Relaxed structures: MnFe2Ni2

Films of MnFe2Ni2 with (0001) faces were cut to different thicknesses. Each has the bulk's composition, and bare surfaces. Indices refer to the conventional cell of the ordered crystal (R-3m). The in-plane lattice was held at the bulk's, and all atoms relaxed.

MnFe2Ni2 (R-3m), spin-polarized, relaxed in r2SCAN+rVV10:
{"group": "R-3m", "cell": {"a": 4.097, "c": 12.171}, "sites": [["Fe", "6c", 0, 0, 0.405], ["Mn", "3a", 0, 0, 0], ["Ni", "6c", 0, 0, 0.2084]]}

The (0001) surface of MnFe2Ni2 (R-3m), 4.0 Å film, spin-polarized, relaxed in r2SCAN:
5
Lattice="4.1173 0 0 -2.0586 3.5657 0 0 0 16.1341" pbc="T T F"
Fe 0 2.377 6.574
Ni 0 0 7.288
Mn 2.059 1.189 8.067
Ni 0 2.377 8.846
Fe 0 0 9.56

The (0001) surface of MnFe2Ni2 (R-3m), 4.0 Å film, spin-polarized, relaxed in PBEsol:
5
Lattice="3.9436 0 0 -1.9718 3.4153 0 0 0 16.1341" pbc="T T F"
Fe 0 2.277 6.521
Ni 0 0 7.267
Mn 1.972 1.138 8.067
Ni 0 2.277 8.867
Fe 0 0 9.613

The (0001) surface of MnFe2Ni2 (R-3m), 4.0 Å film, spin-polarized, relaxed in r2SCAN+rVV10:
5
Lattice="4.0964 0 0 -2.0482 3.5476 0 0 0 16.1341" pbc="T T F"
Fe 0 2.365 6.566
Ni 0 0 7.291
Mn 2.048 1.183 8.067
Ni 0 2.365 8.843
Fe 0 0 9.568

The (0001) surface of MnFe2Ni2 (R-3m), 8.0 Å film, spin-polarized, relaxed in r2SCAN:
10
Lattice="4.1173 0 0 -2.0586 3.5657 0 0 0 20.1482" pbc="T T F"
Ni 0 0 6.692
Fe 0 2.377 7.065
Mn 2.059 1.189 7.962
Fe 0 0 8.922
Ni 0 2.377 9.524
Ni 2.059 1.189 10.625
Fe 0 0 11.226
Mn 0 2.377 12.186
Fe 2.059 1.189 13.083
Ni 0 0 13.457

The (0001) surface of MnFe2Ni2 (R-3m), 8.0 Å film, spin-polarized, relaxed in PBEsol:
10
Lattice="3.9436 0 0 -1.9718 3.4153 0 0 0 20.1482" pbc="T T F"
Ni 0 0 6.629
Fe 0 2.277 7.158
Mn 1.972 1.138 8.019
Fe 0 0 8.912
Ni 0 2.277 9.587
Ni 1.972 1.138 10.561
Fe 0 0 11.236
Mn 0 2.277 12.129
Fe 1.972 1.138 12.99
Ni 0 0 13.519

The (0001) surface of MnFe2Ni2 (R-3m), 8.0 Å film, spin-polarized, relaxed in r2SCAN+rVV10:
10
Lattice="4.0964 0 0 -2.0482 3.5476 0 0 0 20.1482" pbc="T T F"
Ni 0 0 6.691
Fe 0 2.365 7.07
Mn 2.048 1.183 7.972
Fe 0 0 8.924
Ni 0 2.365 9.531
Ni 2.048 1.183 10.618
Fe 0 0 11.224
Mn 0 2.365 12.176
Fe 2.048 1.183 13.079
Ni 0 0 13.457

The (0001) surface of MnFe2Ni2 (R-3m), 12.0 Å film, spin-polarized, relaxed in r2SCAN:
15
Lattice="4.1173 0 0 -2.0586 3.5657 0 0 0 24.1623" pbc="T T F"
Ni 0 0 6.68
Fe 0 2.377 7.042
Mn 2.059 1.189 7.944
Fe 0 0 8.934
Ni 0 2.377 9.474
Ni 2.059 1.189 10.534
Fe 0 0 11.242
Mn 0 2.377 12.081
Fe 2.059 1.189 12.921
Ni 0 0 13.628
Ni 0 2.377 14.689
Fe 2.059 1.189 15.229
Mn 0 0 16.218
Fe 0 2.377 17.12
Ni 2.059 1.189 17.482

The (0001) surface of MnFe2Ni2 (R-3m), 12.0 Å film, spin-polarized, relaxed in PBEsol:
15
Lattice="3.9436 0 0 -1.9718 3.4153 0 0 0 24.1623" pbc="T T F"
Ni 0 0 6.636
Fe 0 2.277 7.165
Mn 1.972 1.138 8.018
Fe 0 0 8.932
Ni 0 2.277 9.587
Ni 1.972 1.138 10.514
Fe 0 0 11.248
Mn 0 2.277 12.081
Fe 1.972 1.138 12.914
Ni 0 0 13.649
Ni 0 2.277 14.575
Fe 1.972 1.138 15.231
Mn 0 0 16.144
Fe 0 2.277 16.997
Ni 1.972 1.138 17.526

The (0001) surface of MnFe2Ni2 (R-3m), 12.0 Å film, spin-polarized, relaxed in r2SCAN+rVV10:
15
Lattice="4.0964 0 0 -2.0482 3.5476 0 0 0 24.1623" pbc="T T F"
Ni 0 0 6.686
Fe 0 2.365 7.056
Mn 2.048 1.183 7.96
Fe 0 0 8.942
Ni 0 2.365 9.488
Ni 2.048 1.183 10.536
Fe 0 0 11.244
Mn 0 2.365 12.081
Fe 2.048 1.183 12.919
Ni 0 0 13.626
Ni 0 2.365 14.675
Fe 2.048 1.183 15.22
Mn 0 0 16.203
Fe 0 2.365 17.107
Ni 2.048 1.183 17.476
